Relaxed structures: Al2GeS

Biaxial strain was applied to Al2GeS in the (110) plane. Positive strain is tensile. The atoms and the rest of the lattice relaxed, so that the only stress is the imposed one.

Al2GeS (I-42d), relaxed in SG4 (VASP):
{"group": "I-42d", "cell": {"a": 5.537, "c": 11.257}, "sites": [["Al", "8d", 0.248, 0.25, 0.625], ["Ge", "4a", 0, 0, 0], ["S", "4b", 0, 0, 0.5]]}

Al2GeS (I-42d), relaxed in PBE0+SOC (our DFT code):
{"group": "I-42d", "cell": {"a": 5.567, "c": 11.326}, "sites": [["Al", "8d", 0.2498, 0.75, 0.125], ["Ge", "4a", 0, 0, 0], ["S", "4b", 0, 0, 0.5]]}

Al2GeS (I-42d), relaxed in LDA (CP2K):
{"group": "I-42d", "cell": {"a": 5.505, "c": 11.179}, "sites": [["Al", "8d", 0.2495, 0.25, 0.125], ["Ge", "4a", 0, 0, 0], ["S", "4b", 0, 0, 0.5]]}

Al2GeS (I-42d), -0.5% biaxial strain in the (110) plane, relaxed in HSE06 (our DFT code):
{"group": "Fdd2", "cell": {"a": 7.839, "b": 7.901, "c": 11.272}, "sites": [["Al", "16b", 0.0002, 0.2499, 0.8747], ["Ge", "8a", 0, 0, 0.2503], ["S", "8a", 0, 0, 0.7502]]}

Al2GeS (I-42d), -0.5% biaxial strain in the (110) plane, relaxed in PBEsol (our DFT code):
{"group": "Fdd2", "cell": {"a": 7.82, "b": 7.884, "c": 11.238}, "sites": [["Al", "16b", 0.0005, 0.2504, 0.1253], ["Ge", "8a", 0, 0, 0.2496], ["S", "8a", 0, 0, 0.7498]]}

Al2GeS (I-42d), -0.5% biaxial strain in the (110) plane, relaxed in r2SCAN (our DFT code):
{"group": "Fdd2", "cell": {"a": 7.828, "b": 7.89, "c": 11.261}, "sites": [["Al", "16b", 0.0006, 0.2493, 0.3747], ["Ge", "8a", 0, 0, 0.2503], ["S", "8a", 0, 0, 0.7502]]}

Al2GeS (I-42d), -0.5% biaxial strain in the (110) plane, relaxed in SG4 (VASP):
{"group": "Fdd2", "cell": {"a": 7.792, "b": 7.858, "c": 11.2}, "sites": [["Al", "16b", 0.0011, 0.2489, 0.8747], ["Ge", "8a", 0, 0, 0.2504], ["S", "8a", 0, 0, 0.7503]]}

Al2GeS (I-42d), -0.5% biaxial strain in the (110) plane, relaxed in PBE0+SOC (our DFT code):
{"group": "Fdd2", "cell": {"a": 7.834, "b": 7.897, "c": 11.269}, "sites": [["Al", "16b", 0.0001, 0.25, 0.1253], ["Ge", "8a", 0, 0, 0.2497], ["S", "8a", 0, 0, 0.7498]]}

Al2GeS (I-42d), -0.5% biaxial strain in the (110) plane, relaxed in LDA (CP2K):
{"group": "Fdd2", "cell": {"a": 7.746, "b": 7.809, "c": 11.124}, "sites": [["Al", "16b", 0.0001, 0.2498, 0.3747], ["Ge", "8a", 0, 0, 0.2503], ["S", "8a", 0, 0, 0.7502]]}

Al2GeS (I-42d), -1% biaxial strain in the (110) plane, relaxed in HSE06 (our DFT code):
{"group": "Fdd2", "cell": {"a": 7.799, "b": 7.926, "c": 11.215}, "sites": [["Al", "16b", 0.0003, 0.2501, 0.1256], ["Ge", "8a", 0, 0, 0.2493], ["S", "8a", 0, 0, 0.7495]]}

Al2GeS (I-42d), -1% biaxial strain in the (110) plane, relaxed in PBEsol (our DFT code):
{"group": "Fdd2", "cell": {"a": 7.781, "b": 7.911, "c": 11.181}, "sites": [["Al", "16b", 0.0006, 0.2495, 0.8744], ["Ge", "8a", 0, 0, 0.2508], ["S", "8a", 0, 0, 0.7505]]}

Al2GeS (I-42d), -1% biaxial strain in the (110) plane, relaxed in r2SCAN (our DFT code):
{"group": "Fdd2", "cell": {"a": 7.789, "b": 7.914, "c": 11.204}, "sites": [["Al", "16b", 0.0004, 0.2506, 0.6256], ["Ge", "8a", 0, 0, 0.2493], ["S", "8a", 0, 0, 0.7496]]}

Al2GeS (I-42d), -1% biaxial strain in the (110) plane, relaxed in SG4 (VASP):
{"group": "Fdd2", "cell": {"a": 7.753, "b": 7.886, "c": 11.144}, "sites": [["Al", "16b", 0.0012, 0.2488, 0.8743], ["Ge", "8a", 0, 0, 0.2508], ["S", "8a", 0, 0, 0.7506]]}

Al2GeS (I-42d), -1% biaxial strain in the (110) plane, relaxed in PBE0+SOC (our DFT code):
{"group": "Fdd2", "cell": {"a": 7.795, "b": 7.921, "c": 11.212}, "sites": [["Al", "16b", 0.0002, 0.25, 0.8744], ["Ge", "8a", 0, 0, 0.2507], ["S", "8a", 0, 0, 0.7505]]}

Al2GeS (I-42d), -1% biaxial strain in the (110) plane, relaxed in LDA (CP2K):
{"group": "Fdd2", "cell": {"a": 7.707, "b": 7.833, "c": 11.068}, "sites": [["Al", "16b", 0, 0.2499, 0.1256], ["Ge", "8a", 0, 0, 0.2493], ["S", "8a", 0, 0, 0.7495]]}

Al2GeS (I-42d), -1.5% biaxial strain in the (110) plane, relaxed in HSE06 (our DFT code):
{"group": "Fdd2", "cell": {"a": 7.76, "b": 7.951, "c": 11.158}, "sites": [["Al", "16b", 0.0005, 0.2498, 0.8741], ["Ge", "8a", 0, 0, 0.251], ["S", "8a", 0, 0, 0.7507]]}

Al2GeS (I-42d), -1.5% biaxial strain in the (110) plane, relaxed in PBEsol (our DFT code):
{"group": "Fdd2", "cell": {"a": 7.741, "b": 7.938, "c": 11.125}, "sites": [["Al", "16b", 0.0007, 0.2494, 0.874], ["Ge", "8a", 0, 0, 0.2512], ["S", "8a", 0, 0, 0.7508]]}

Al2GeS (I-42d), -1.5% biaxial strain in the (110) plane, relaxed in r2SCAN (our DFT code):
{"group": "Fdd2", "cell": {"a": 7.749, "b": 7.938, "c": 11.148}, "sites": [["Al", "16b", 0.0003, 0.2505, 0.6259], ["Ge", "8a", 0, 0, 0.2489], ["S", "8a", 0, 0, 0.7493]]}

Al2GeS (I-42d), -1.5% biaxial strain in the (110) plane, relaxed in SG4 (VASP):
{"group": "Fdd2", "cell": {"a": 7.714, "b": 7.915, "c": 11.087}, "sites": [["Al", "16b", 0.0013, 0.2487, 0.8739], ["Ge", "8a", 0, 0, 0.2513], ["S", "8a", 0, 0, 0.7509]]}

Al2GeS (I-42d), -1.5% biaxial strain in the (110) plane, relaxed in PBE0+SOC (our DFT code):
{"group": "Fdd2", "cell": {"a": 7.755, "b": 7.946, "c": 11.156}, "sites": [["Al", "16b", 0.0004, 0.2499, 0.8741], ["Ge", "8a", 0, 0, 0.251], ["S", "8a", 0, 0, 0.7507]]}

Al2GeS (I-42d), -1.5% biaxial strain in the (110) plane, relaxed in LDA (CP2K):
{"group": "Fdd2", "cell": {"a": 7.668, "b": 7.859, "c": 11.012}, "sites": [["Al", "16b", 0.0001, 0.25, 0.8741], ["Ge", "8a", 0, 0, 0.2511], ["S", "8a", 0, 0, 0.7507]]}

Al2GeS (I-42d), -1.5% biaxial strain in the (110) plane, other dimensions held, relaxed in HSE06 (our DFT code):
{"group": "Fdd2", "cell": {"a": 7.76, "b": 7.878, "c": 11.158}, "sites": [["Al", "16b", 0.0006, 0.2495, 0.8744], ["Ge", "8a", 0, 0, 0.2507], ["S", "8a", 0, 0, 0.7505]]}

Al2GeS (I-42d), -1.5% biaxial strain in the (110) plane, other dimensions held, relaxed in PBEsol (our DFT code):
{"group": "Fdd2", "cell": {"a": 7.741, "b": 7.859, "c": 11.125}, "sites": [["Al", "16b", 0.0008, 0.2492, 0.8744], ["Ge", "8a", 0, 0, 0.2507], ["S", "8a", 0, 0, 0.7505]]}

Al2GeS (I-42d), -1.5% biaxial strain in the (110) plane, other dimensions held, relaxed in r2SCAN (our DFT code):
{"group": "Fdd2", "cell": {"a": 7.749, "b": 7.867, "c": 11.148}, "sites": [["Al", "16b", 0.0002, 0.2503, 0.6256], ["Ge", "8a", 0, 0, 0.2493], ["S", "8a", 0, 0, 0.7496]]}

Al2GeS (I-42d), -1.5% biaxial strain in the (110) plane, other dimensions held, relaxed in SG4 (VASP):
{"group": "Fdd2", "cell": {"a": 7.714, "b": 7.831, "c": 11.087}, "sites": [["Al", "16b", 0.0015, 0.2485, 0.8743], ["Ge", "8a", 0, 0, 0.2508], ["S", "8a", 0, 0, 0.7505]]}

Al2GeS (I-42d), -1.5% biaxial strain in the (110) plane, other dimensions held, relaxed in PBE0+SOC (our DFT code):
{"group": "Fdd2", "cell": {"a": 7.755, "b": 7.873, "c": 11.156}, "sites": [["Al", "16b", 0.0005, 0.2496, 0.8744], ["Ge", "8a", 0, 0, 0.2507], ["S", "8a", 0, 0, 0.7505]]}

Al2GeS (I-42d), -1.5% biaxial strain in the (110) plane, other dimensions held, relaxed in LDA (CP2K):
{"group": "Fdd2", "cell": {"a": 7.668, "b": 7.785, "c": 11.012}, "sites": [["Al", "16b", 0.0002, 0.2498, 0.8744], ["Ge", "8a", 0, 0, 0.2507], ["S", "8a", 0, 0, 0.7505]]}
